Relaxed structures: Li2BeSnSe4

Hydrostatic pressure was applied to Li2BeSnSe4. The atoms and the lattice relaxed at each pressure.

Li2BeSnSe4 (I-4), relaxed in HSE06 (VASP):
{"group": "I-4", "cell": {"a": 5.843, "c": 10.739}, "sites": [["Be", "2b", 0, 0, 0.5], ["Li", "2a", 0, 0, 0], ["Li", "2d", 0, 0.5, 0.75], ["Se", "8g", 0.2275, 0.2283, 0.3869], ["Sn", "2c", 0, 0.5, 0.25]]}

Li2BeSnSe4 (I-4), relaxed in PBEsol (GPAW):
{"group": "I-4", "cell": {"a": 5.857, "c": 10.626}, "sites": [["Be", "2b", 0, 0, 0.5], ["Li", "2a", 0, 0, 0], ["Li", "2d", 0, 0.5, 0.75], ["Se", "8g", 0.2276, 0.7714, 0.6118], ["Sn", "2c", 0, 0.5, 0.25]]}

Li2BeSnSe4 (I-4), relaxed in SG4 (VASP):
{"group": "I-4", "cell": {"a": 5.838, "c": 10.588}, "sites": [["Be", "2b", 0, 0, 0.5], ["Li", "2a", 0, 0, 0], ["Li", "2d", 0, 0.5, 0.75], ["Se", "8g", 0.2267, 0.7704, 0.6114], ["Sn", "2c", 0, 0.5, 0.25]]}

Li2BeSnSe4 (I-4), relaxed in rev-vdW-DF2 (VASP):
{"group": "I-4", "cell": {"a": 5.855, "c": 10.769}, "sites": [["Be", "2b", 0, 0, 0.5], ["Li", "2a", 0, 0, 0], ["Li", "2d", 0, 0.5, 0.75], ["Se", "8g", 0.2261, 0.7681, 0.6118], ["Sn", "2c", 0, 0.5, 0.25]]}

Li2BeSnSe4 (I-4), at 0.5 GPa, relaxed in HSE06 (VASP):
{"group": "I-4", "cell": {"a": 5.815, "c": 10.708}, "sites": [["Be", "2b", 0, 0, 0.5], ["Li", "2a", 0, 0, 0], ["Li", "2d", 0, 0.5, 0.75], ["Se", "8g", 0.2279, 0.7711, 0.613], ["Sn", "2c", 0, 0.5, 0.25]]}

Li2BeSnSe4 (I-4), at 0.5 GPa, relaxed in PBEsol (GPAW):
{"group": "I-4", "cell": {"a": 5.83, "c": 10.591}, "sites": [["Be", "2b", 0, 0, 0.5], ["Li", "2a", 0, 0, 0], ["Li", "2d", 0, 0.5, 0.75], ["Se", "8g", 0.2272, 0.77, 0.6117], ["Sn", "2c", 0, 0.5, 0.25]]}

Li2BeSnSe4 (I-4), at 0.5 GPa, relaxed in r2SCAN (VASP):
{"group": "I-4", "cell": {"a": 5.829, "c": 10.713}, "sites": [["Be", "2b", 0, 0, 0.5], ["Li", "2a", 0, 0, 0], ["Li", "2d", 0, 0.5, 0.75], ["Se", "8g", 0.2279, 0.77, 0.6129], ["Sn", "2c", 0, 0.5, 0.25]]}

Li2BeSnSe4 (I-4), at 0.5 GPa, relaxed in SG4 (VASP):
{"group": "I-4", "cell": {"a": 5.81, "c": 10.554}, "sites": [["Be", "2b", 0, 0, 0.5], ["Li", "2a", 0, 0, 0], ["Li", "2d", 0, 0.5, 0.75], ["Se", "8g", 0.2263, 0.7689, 0.6113], ["Sn", "2c", 0, 0.5, 0.25]]}

Li2BeSnSe4 (I-4), at 0.5 GPa, relaxed in rev-vdW-DF2 (VASP):
{"group": "I-4", "cell": {"a": 5.827, "c": 10.736}, "sites": [["Be", "2b", 0, 0, 0.5], ["Li", "2a", 0, 0, 0], ["Li", "2d", 0, 0.5, 0.75], ["Se", "8g", 0.2257, 0.7667, 0.6117], ["Sn", "2c", 0, 0.5, 0.25]]}

Li2BeSnSe4 (I-4), at 1 GPa, relaxed in HSE06 (VASP):
{"group": "I-4", "cell": {"a": 5.789, "c": 10.678}, "sites": [["Be", "2b", 0, 0, 0.5], ["Li", "2a", 0, 0, 0], ["Li", "2d", 0, 0.5, 0.75], ["Se", "8g", 0.2276, 0.7698, 0.6129], ["Sn", "2c", 0, 0.5, 0.25]]}

Li2BeSnSe4 (I-4), at 1 GPa, relaxed in PBEsol (GPAW):
{"group": "I-4", "cell": {"a": 5.805, "c": 10.558}, "sites": [["Be", "2b", 0, 0, 0.5], ["Li", "2a", 0, 0, 0], ["Li", "2d", 0, 0.5, 0.75], ["Se", "8g", 0.2269, 0.7687, 0.6116], ["Sn", "2c", 0, 0.5, 0.25]]}

Li2BeSnSe4 (I-4), at 1 GPa, relaxed in r2SCAN (VASP):
{"group": "I-4", "cell": {"a": 5.802, "c": 10.686}, "sites": [["Be", "2b", 0, 0, 0.5], ["Li", "2a", 0, 0, 0], ["Li", "2d", 0, 0.5, 0.75], ["Se", "8g", 0.2276, 0.7687, 0.6129], ["Sn", "2c", 0, 0.5, 0.25]]}

Li2BeSnSe4 (I-4), at 1 GPa, relaxed in SG4 (VASP):
{"group": "I-4", "cell": {"a": 5.784, "c": 10.521}, "sites": [["Be", "2b", 0, 0, 0.5], ["Li", "2a", 0, 0, 0], ["Li", "2d", 0, 0.5, 0.75], ["Se", "8g", 0.2259, 0.7675, 0.6113], ["Sn", "2c", 0, 0.5, 0.25]]}

Li2BeSnSe4 (I-4), at 1 GPa, relaxed in rev-vdW-DF2 (VASP):
{"group": "I-4", "cell": {"a": 5.801, "c": 10.706}, "sites": [["Be", "2b", 0, 0, 0.5], ["Li", "2a", 0, 0, 0], ["Li", "2d", 0, 0.5, 0.75], ["Se", "8g", 0.2254, 0.7654, 0.6116], ["Sn", "2c", 0, 0.5, 0.25]]}

Li2BeSnSe4 (I-4), at 1.5 GPa, relaxed in HSE06 (VASP):
{"group": "I-4", "cell": {"a": 5.765, "c": 10.648}, "sites": [["Be", "2b", 0, 0, 0.5], ["Li", "2a", 0, 0, 0], ["Li", "2d", 0, 0.5, 0.75], ["Se", "8g", 0.2272, 0.7685, 0.6129], ["Sn", "2c", 0, 0.5, 0.25]]}

Li2BeSnSe4 (I-4), at 1.5 GPa, relaxed in PBEsol (GPAW):
{"group": "I-4", "cell": {"a": 5.78, "c": 10.526}, "sites": [["Be", "2b", 0, 0, 0.5], ["Li", "2a", 0, 0, 0], ["Li", "2d", 0, 0.5, 0.75], ["Se", "8g", 0.2265, 0.7675, 0.6116], ["Sn", "2c", 0, 0.5, 0.25]]}

Li2BeSnSe4 (I-4), at 1.5 GPa, relaxed in r2SCAN (VASP):
{"group": "I-4", "cell": {"a": 5.778, "c": 10.656}, "sites": [["Be", "2b", 0, 0, 0.5], ["Li", "2a", 0, 0, 0], ["Li", "2d", 0, 0.5, 0.75], ["Se", "8g", 0.2273, 0.7675, 0.6128], ["Sn", "2c", 0, 0.5, 0.25]]}

Li2BeSnSe4 (I-4), at 1.5 GPa, relaxed in SG4 (VASP):
{"group": "I-4", "cell": {"a": 5.759, "c": 10.49}, "sites": [["Be", "2b", 0, 0, 0.5], ["Li", "2a", 0, 0, 0], ["Li", "2d", 0, 0.5, 0.75], ["Se", "8g", 0.2256, 0.7661, 0.6112], ["Sn", "2c", 0, 0.5, 0.25]]}

Li2BeSnSe4 (I-4), at 1.5 GPa, relaxed in rev-vdW-DF2 (VASP):
{"group": "I-4", "cell": {"a": 5.776, "c": 10.675}, "sites": [["Be", "2b", 0, 0, 0.5], ["Li", "2a", 0, 0, 0], ["Li", "2d", 0, 0.5, 0.75], ["Se", "8g", 0.2251, 0.7642, 0.6116], ["Sn", "2c", 0, 0.5, 0.25]]}
